Relaxed structures: Bi2S3

Biaxial strain was applied to a sheet of Bi2S3 in its plane. Positive strain is tensile. Only the atoms relaxed in the strained cells.

A sheet of Bi2S3, relaxed in PBEsol+D3(BJ) (VASP):
10
Lattice="8.6924 0 0 0 3.9711 0 0 0 19.0883" pbc="T T F"
S 7.671 2.978 6.406
Bi 0.299 0.993 7.586
S 3.745 0.993 7.981
Bi 5.573 2.978 8.474
S 1.4 2.978 9.53
S 7.293 0.993 9.558
Bi 3.119 0.993 10.615
S 4.947 2.978 11.107
Bi 8.394 2.978 11.502
S 1.021 0.993 12.682

A sheet of Bi2S3, relaxed in LDA (CP2K):
10
Lattice="8.9299 0 0 0 3.9638 0 0 0 19.0883" pbc="T T F"
S 7.866 2.973 6.398
Bi 0.224 0.991 7.583
S 3.89 0.991 8.003
Bi 5.726 2.973 8.508
S 1.445 2.973 9.52
S 7.485 0.991 9.568
Bi 3.204 0.991 10.58
S 5.04 2.973 11.086
Bi 8.706 2.973 11.506
S 1.064 0.991 12.691

A sheet of Bi2S3, -2% biaxial strain in its plane, relaxed in r2SCAN (our DFT code):
10
Lattice="9.1562 0 0 0 3.9325 0 0 0 19.0883" pbc="T T F"
S 8.129 2.949 6.277
Bi 0.218 0.983 7.494
S 3.975 0.983 8.053
Bi 5.875 2.949 8.498
S 7.696 0.983 9.477
S 1.46 2.949 9.611
Bi 3.281 0.983 10.591
S 5.182 2.949 11.036
Bi 8.938 2.949 11.594
S 1.027 0.983 12.811

A sheet of Bi2S3, -2% biaxial strain in its plane, relaxed in PBEsol (our DFT code):
10
Lattice="8.8429 0 0 0 3.9122 0 0 0 19.0883" pbc="T T F"
S 7.815 2.934 6.344
Bi 0.275 0.978 7.545
S 3.799 0.978 8.019
Bi 5.673 2.934 8.47
S 7.435 0.978 9.527
S 1.408 2.934 9.561
Bi 3.17 0.978 10.618
S 5.044 2.934 11.069
Bi 8.568 2.934 11.544
S 1.028 0.978 12.745

A sheet of Bi2S3, -2% biaxial strain in its plane, relaxed in PBEsol+D3(BJ) (VASP):
10
Lattice="8.5214 0 0 0 3.8913 0 0 0 19.0883" pbc="T T F"
S 7.502 2.918 6.354
Bi 0.333 0.973 7.55
S 3.619 0.973 7.969
Bi 5.464 2.918 8.444
S 7.171 0.973 9.539
S 1.351 2.918 9.549
Bi 3.057 0.973 10.645
S 4.902 2.918 11.119
Bi 8.188 2.918 11.538
S 1.02 0.973 12.734

A sheet of Bi2S3, -1% biaxial strain in its plane, relaxed in r2SCAN (our DFT code):
10
Lattice="9.2496 0 0 0 3.9726 0 0 0 19.0883" pbc="T T F"
S 8.17 2.979 6.321
Bi 0.169 0.993 7.52
S 4.064 0.993 8.032
Bi 5.934 2.979 8.528
S 7.761 0.993 9.517
S 1.488 2.979 9.572
Bi 3.316 0.993 10.561
S 5.185 2.979 11.056
Bi 9.081 2.979 11.569
S 1.079 0.993 12.767

A sheet of Bi2S3, -1% biaxial strain in its plane, relaxed in PBEsol (our DFT code):
10
Lattice="8.9331 0 0 0 3.9521 0 0 0 19.0883" pbc="T T F"
S 7.877 2.964 6.377
Bi 0.239 0.988 7.566
S 3.878 0.988 8.009
Bi 5.729 2.964 8.493
S 1.436 2.964 9.535
S 7.497 0.988 9.553
Bi 3.204 0.988 10.595
S 5.055 2.964 11.08
Bi 8.694 2.964 11.522
S 1.056 0.988 12.711

A sheet of Bi2S3, -1% biaxial strain in its plane, relaxed in PBEsol+D3(BJ) (VASP):
10
Lattice="8.6083 0 0 0 3.931 0 0 0 19.0883" pbc="T T F"
S 7.592 2.948 6.379
Bi 0.318 0.983 7.567
S 3.681 0.983 7.978
Bi 5.52 2.948 8.458
S 7.234 0.983 9.546
S 1.375 2.948 9.542
Bi 3.088 0.983 10.63
S 4.928 2.948 11.11
Bi 8.29 2.948 11.521
S 1.017 0.983 12.709

A sheet of Bi2S3, +1% biaxial strain in its plane, relaxed in r2SCAN (our DFT code):
10
Lattice="9.4365 0 0 0 4.0528 0 0 0 19.0883" pbc="T T F"
S 8.214 3.04 6.426
Bi 0.047 1.013 7.578
S 4.283 1.013 7.977
Bi 6.057 3.04 8.603
S 1.535 3.04 9.463
S 7.902 1.013 9.625
Bi 3.379 1.013 10.486
S 5.154 3.04 11.112
Bi 9.389 3.04 11.51
S 1.223 1.013 12.662

A sheet of Bi2S3, +1% biaxial strain in its plane, relaxed in PBEsol (our DFT code):
10
Lattice="9.1136 0 0 0 4.032 0 0 0 19.0883" pbc="T T F"
S 7.967 3.024 6.453
Bi 0.141 1.008 7.613
S 4.063 1.008 7.974
Bi 5.846 3.024 8.552
S 1.489 3.024 9.459
S 7.625 1.008 9.629
Bi 3.268 1.008 10.536
S 5.051 3.024 11.114
Bi 8.972 3.024 11.475
S 1.147 1.008 12.635

A sheet of Bi2S3, +1% biaxial strain in its plane, relaxed in PBEsol+D3(BJ) (VASP):
10
Lattice="8.7822 0 0 0 4.0104 0 0 0 19.0883" pbc="T T F"
S 7.748 3.008 6.434
Bi 0.271 1.003 7.604
S 3.816 1.003 7.982
Bi 5.63 3.008 8.492
S 1.426 3.008 9.514
S 7.356 1.003 9.575
Bi 3.152 1.003 10.596
S 4.966 3.008 11.106
Bi 8.511 3.008 11.484
S 1.034 1.003 12.655

A sheet of Bi2S3, +2% biaxial strain in its plane, relaxed in r2SCAN (our DFT code):
10
Lattice="9.5299 0 0 0 4.093 0 0 0 19.0883" pbc="T T F"
S 8.217 3.07 6.488
Bi 9.508 1.023 7.611
S 4.419 1.023 7.941
Bi 6.124 3.07 8.649
S 1.547 3.07 9.395
S 7.982 1.023 9.694
Bi 3.405 1.023 10.44
S 5.11 3.07 11.147
Bi 0.022 3.07 11.477
S 1.313 1.023 12.6

A sheet of Bi2S3, +2% biaxial strain in its plane, relaxed in PBEsol (our DFT code):
10
Lattice="9.2038 0 0 0 4.0719 0 0 0 19.0883" pbc="T T F"
S 7.998 3.054 6.496
Bi 0.084 1.018 7.638
S 4.173 1.018 7.951
Bi 5.907 3.054 8.589
S 1.51 3.054 9.41
S 7.694 1.018 9.678
Bi 3.296 1.018 10.499
S 5.031 3.054 11.137
Bi 9.12 3.054 11.45
S 1.206 1.018 12.593

A sheet of Bi2S3, +2% biaxial strain in its plane, relaxed in PBEsol+D3(BJ) (VASP):
10
Lattice="8.8692 0 0 0 4.0501 0 0 0 19.0883" pbc="T T F"
S 7.81 3.038 6.465
Bi 0.236 1.013 7.624
S 3.893 1.013 7.976
Bi 5.684 3.038 8.514
S 1.453 3.038 9.489
S 7.417 1.013 9.599
Bi 3.185 1.013 10.575
S 4.976 3.038 11.113
Bi 8.633 3.038 11.464
S 1.059 1.013 12.623

A sheet of Bi2S3, +2% biaxial strain in its plane, relaxed in LDA (CP2K):
10
Lattice="9.1072 0 0 0 4.0427 0 0 0 19.0883" pbc="T T F"
S 7.953 3.032 6.474
Bi 0.131 1.011 7.63
S 4.077 1.011 7.969
Bi 5.844 3.032 8.569
S 1.495 3.032 9.444
S 7.612 1.011 9.645
Bi 3.263 1.011 10.519
S 5.03 3.032 11.12
Bi 8.977 3.032 11.459
S 1.154 1.011 12.614
